Relaxed structures: Pb4SSe2Te

Biaxial strain was applied to Pb4SSe2Te in the (110) plane. Positive strain is tensile. The atoms and the rest of the lattice relaxed, so that the only stress is the imposed one.

Pb4SSe2Te (F222), unstable to distortion according to a learned potential, relaxed in HSE06 (VASP):
{"group": "F222", "cell": {"a": 8.805, "b": 8.806, "c": 12.422}, "sites": [["Pb", "8g", 0, 0, 0.2419], ["Pb", "8h", 0.25, 0.25, 0.0081], ["S", "4c", 0.25, 0.25, 0.25], ["Se", "4a", 0, 0, 0], ["Se", "4d", 0.25, 0.25, 0.75], ["Te", "4b", 0, 0, 0.5]]}

Pb4SSe2Te (F222), -1.5% biaxial strain in the (110) plane, relaxed in r2SCAN (VASP):
{"group": "F222", "cell": {"a": 8.693, "b": 8.924, "c": 12.254}, "sites": [["Pb", "8g", 0, 0, 0.242], ["Pb", "8h", 0.25, 0.25, 0.5073], ["S", "4d", 0.25, 0.25, 0.75], ["Se", "4a", 0, 0, 0], ["Se", "4c", 0.25, 0.25, 0.25], ["Te", "4b", 0, 0, 0.5]]}

Pb4SSe2Te (F222), -1.5% biaxial strain in the (110) plane, relaxed in PBEsol (VASP) (doubtful: it relaxed to a cell whose proportions differ from the given one's by over 8%):
{"group": "F222", "cell": {"a": 8.58, "b": 8.814, "c": 12.104}, "sites": [["Pb", "8g", 0, 0, 0.2422], ["Pb", "8h", 0.25, 0.25, 0.5071], ["S", "4d", 0.25, 0.25, 0.75], ["Se", "4a", 0, 0, 0], ["Se", "4c", 0.25, 0.25, 0.25], ["Te", "4b", 0, 0, 0.5]]}

Pb4SSe2Te (F222), -1.5% biaxial strain in the (110) plane, relaxed in HSE06 (VASP):
{"group": "F222", "cell": {"a": 8.685, "b": 8.896, "c": 12.23}, "sites": [["Pb", "8g", 0, 0, 0.242], ["Pb", "8h", 0.25, 0.25, 0.5074], ["S", "4d", 0.25, 0.25, 0.75], ["Se", "4a", 0, 0, 0], ["Se", "4c", 0.25, 0.25, 0.25], ["Te", "4b", 0, 0, 0.5]]}

Pb4SSe2Te (F222), +1.5% biaxial strain in the (110) plane, relaxed in r2SCAN (VASP):
{"group": "F222", "cell": {"a": 8.729, "b": 8.958, "c": 12.628}, "sites": [["Pb", "8g", 0, 0, 0.2417], ["Pb", "8h", 0.25, 0.25, 0.0089], ["S", "4c", 0.25, 0.25, 0.25], ["Se", "4a", 0, 0, 0], ["Se", "4d", 0.25, 0.25, 0.75], ["Te", "4b", 0, 0, 0.5]]}

Pb4SSe2Te (F222), +1.5% biaxial strain in the (110) plane, relaxed in PBEsol (VASP) (doubtful: it relaxed to a cell whose proportions differ from the given one's by over 8%):
{"group": "F222", "cell": {"a": 8.613, "b": 8.841, "c": 12.473}, "sites": [["Pb", "8g", 0, 0, 0.242], ["Pb", "8h", 0.25, 0.25, 0.0085], ["S", "4c", 0.25, 0.25, 0.25], ["Se", "4a", 0, 0, 0], ["Se", "4d", 0.25, 0.25, 0.75], ["Te", "4b", 0, 0, 0.5]]}

Pb4SSe2Te (F222), +1.5% biaxial strain in the (110) plane, relaxed in HSE06 (VASP):
{"group": "F222", "cell": {"a": 8.706, "b": 8.95, "c": 12.603}, "sites": [["Pb", "8g", 0, 0, 0.2418], ["Pb", "8h", 0.25, 0.25, 0.0089], ["S", "4c", 0.25, 0.25, 0.25], ["Se", "4a", 0, 0, 0], ["Se", "4d", 0.25, 0.25, 0.75], ["Te", "4b", 0, 0, 0.5]]}

Pb4SSe2Te (F222), +3% biaxial strain in the (110) plane, relaxed in r2SCAN (VASP):
{"group": "F222", "cell": {"a": 8.637, "b": 9.09, "c": 12.814}, "sites": [["Pb", "8g", 0, 0, 0.2416], ["Pb", "8h", 0.25, 0.25, 0.0101], ["S", "4c", 0.25, 0.25, 0.25], ["Se", "4a", 0, 0, 0], ["Se", "4d", 0.25, 0.25, 0.75], ["Te", "4b", 0, 0, 0.5]]}

Pb4SSe2Te (F222), +3% biaxial strain in the (110) plane, relaxed in PBEsol (VASP) (doubtful: it relaxed to a cell whose proportions differ from the given one's by over 8%):
{"group": "F222", "cell": {"a": 8.521, "b": 8.972, "c": 12.657}, "sites": [["Pb", "8g", 0, 0, 0.2418], ["Pb", "8h", 0.25, 0.25, 0.0097], ["S", "4c", 0.25, 0.25, 0.25], ["Se", "4a", 0, 0, 0], ["Se", "4d", 0.25, 0.25, 0.75], ["Te", "4b", 0, 0, 0.5]]}

Pb4SSe2Te (F222), +3% biaxial strain in the (110) plane, relaxed in HSE06 (VASP):
{"group": "F222", "cell": {"a": 8.616, "b": 9.082, "c": 12.789}, "sites": [["Pb", "8g", 0, 0, 0.2416], ["Pb", "8h", 0.25, 0.25, 0.0103], ["S", "4c", 0.25, 0.25, 0.25], ["Se", "4a", 0, 0, 0], ["Se", "4d", 0.25, 0.25, 0.75], ["Te", "4b", 0, 0, 0.5]]}

Pb4SSe2Te (F222), +3% biaxial strain in the (110) plane, other dimensions held, relaxed in r2SCAN (VASP):
{"group": "F222", "cell": {"a": 8.827, "b": 9.09, "c": 12.814}, "sites": [["Pb", "8g", 0, 0, 0.2415], ["Pb", "8h", 0.25, 0.25, 0.0097], ["S", "4c", 0.25, 0.25, 0.25], ["Se", "4a", 0, 0, 0], ["Se", "4d", 0.25, 0.25, 0.75], ["Te", "4b", 0, 0, 0.5]]}

Pb4SSe2Te (F222), +3% biaxial strain in the (110) plane, other dimensions held, relaxed in PBEsol (VASP) (doubtful: it relaxed to a cell whose proportions differ from the given one's by over 8%):
{"group": "F222", "cell": {"a": 8.707, "b": 8.972, "c": 12.657}, "sites": [["Pb", "8g", 0, 0, 0.2418], ["Pb", "8h", 0.25, 0.25, 0.0093], ["S", "4c", 0.25, 0.25, 0.25], ["Se", "4a", 0, 0, 0], ["Se", "4d", 0.25, 0.25, 0.75], ["Te", "4b", 0, 0, 0.5]]}

Pb4SSe2Te (F222), +3% biaxial strain in the (110) plane, other dimensions held, relaxed in HSE06 (VASP):
{"group": "F222", "cell": {"a": 8.797, "b": 9.082, "c": 12.789}, "sites": [["Pb", "8g", 0, 0, 0.2415], ["Pb", "8h", 0.25, 0.25, 0.0099], ["S", "4c", 0.25, 0.25, 0.25], ["Se", "4a", 0, 0, 0], ["Se", "4d", 0.25, 0.25, 0.75], ["Te", "4b", 0, 0, 0.5]]}
